Relaxed structures: Ni4GeSi

Films of Ni4GeSi with (100) faces were cut to different thicknesses. Each has the bulk's composition, and bare surfaces. Indices refer to the conventional cell of the ordered crystal (Pmn21). The in-plane lattice was held at the bulk's, and all atoms relaxed.

The (100) surface of Ni4GeSi (Pmn21), 3.7 Å film, relaxed in PBEsol (VASP):
12
Lattice="4.9958 0 0 0 7.0907 0 0 0 14.8717" pbc="T T F"
Ni 0.012 4.338 6.233
Ge 2.506 3.91 6.348
Ni 2.476 6.454 6.376
Ni 3.741 1.689 6.737
Si 0.008 6.717 6.667
Ni 1.25 1.71 6.751
Ni 1.255 5.234 8.134
Ni 3.746 5.255 8.12
Si 4.988 3.172 8.205
Ge 2.49 0.365 8.524
Ni 2.519 2.909 8.496
Ni 4.983 0.792 8.638

The (100) surface of Ni4GeSi (Pmn21), 5.6 Å film, relaxed in PBEsol (VASP):
18
Lattice="4.9958 0 0 0 7.0907 0 0 0 16.7434" pbc="T T F"
Ge 2.754 4.096 6.308
Si 0.291 6.513 6.465
Ni 1.053 1.626 6.615
Ni 3.603 1.929 6.638
Ni 0.313 4.148 6.568
Ni 2.877 6.486 6.554
Ni 4.605 0.39 8.372
Ge 2.288 0.758 8.372
Si 4.793 2.802 8.372
Ni 2.064 3.188 8.372
Ni 3.853 5.059 8.372
Ni 1.341 5.569 8.372
Ni 1.053 1.626 10.128
Ni 3.603 1.929 10.106
Ni 0.313 4.148 10.175
Ni 2.877 6.486 10.19
Si 0.291 6.513 10.279
Ge 2.754 4.096 10.436

The (100) surface of Ni4GeSi (Pmn21), 7.5 Å film, relaxed in PBEsol (VASP):
24
Lattice="4.9958 0 0 0 7.0907 0 0 0 18.6151" pbc="T T F"
Ge 2.965 3.96 6.211
Ni 2.456 6.347 6.465
Si 4.956 6.607 6.535
Ni 1.049 1.574 6.624
Ni 3.561 1.615 6.613
Ni 0.577 4.37 6.567
Si 4.763 2.859 8.126
Ni 3.857 5.18 8.238
Ni 2.105 3.169 8.295
Ge 2.304 0.744 8.39
Ni 1.346 5.638 8.546
Ni 4.736 0.482 8.601
Ni 0.26 4.028 10.014
Ni 3.649 2.092 10.069
Ge 2.691 4.289 10.226
Ni 2.89 6.714 10.32
Ni 1.139 1.634 10.377
Si 0.233 6.405 10.489
Ni 4.418 0.825 12.048
Ni 3.947 5.12 11.991
Ni 1.434 5.161 12.002
Ni 2.54 2.802 12.15
Si 0.04 3.061 12.08
Ge 2.03 0.415 12.404
